Relaxed structures: TaRh2

Films of TaRh2 with (001) faces were cut to different thicknesses. Each has the bulk's composition, and bare surfaces. The in-plane lattice was held at the bulk's, and all atoms relaxed.

The (001) surface of TaRh2 (I41/amd), 6.0 Å film, relaxed in r2SCAN:
6
Lattice="3.8536 0 0 0 3.8536 0 0 0 16.9783" pbc="T T F"
Rh 0 0 6.516
Ta 1.927 1.927 6.671
Rh 1.927 0 8.489
Rh 0 1.927 8.489
Ta 1.927 1.927 10.307
Rh 0 0 10.462

The (001) surface of TaRh2 (I41/amd), 6.0 Å film, relaxed in PBEsol:
6
Lattice="3.8382 0 0 0 3.8382 0 0 0 16.9783" pbc="T T F"
Rh 0 0 6.533
Ta 1.919 1.919 6.672
Rh 1.919 0 8.489
Rh 0 1.919 8.489
Ta 1.919 1.919 10.307
Rh 0 0 10.446

The (001) surface of TaRh2 (I41/amd), 17.9 Å film, relaxed in r2SCAN:
18
Lattice="3.8536 0 0 0 3.8536 0 0 0 28.9404" pbc="T T F"
Rh 0 0 6.506
Ta 1.927 1.927 6.638
Rh 1.927 0 8.458
Rh 0 1.927 8.45
Ta 1.927 1.927 10.314
Rh 0 0 10.462
Rh 0 1.927 12.465
Ta 1.927 0 12.618
Rh 0 0 14.483
Rh 1.927 1.927 14.457
Ta 1.927 0 16.322
Rh 0 1.927 16.476
Rh 1.927 1.927 18.478
Ta 0 0 18.626
Rh 1.927 0 20.482
Rh 0 1.927 20.49
Ta 0 0 22.303
Rh 1.927 1.927 22.434

The (001) surface of TaRh2 (I41/amd), 17.9 Å film, relaxed in PBEsol:
18
Lattice="3.8382 0 0 0 3.8382 0 0 0 28.9404" pbc="T T F"
Rh 0 0 6.558
Ta 1.919 1.919 6.674
Rh 1.919 0 8.496
Rh 0 1.919 8.484
Ta 1.919 1.919 10.344
Rh 0 0 10.484
Rh 0 1.919 12.479
Ta 1.919 0 12.624
Rh 0 0 14.485
Rh 1.919 1.919 14.455
Ta 1.919 0 16.317
Rh 0 1.919 16.461
Rh 1.919 1.919 18.456
Ta 0 0 18.597
Rh 1.919 0 20.444
Rh 0 1.919 20.456
Ta 0 0 22.266
Rh 1.919 1.919 22.383
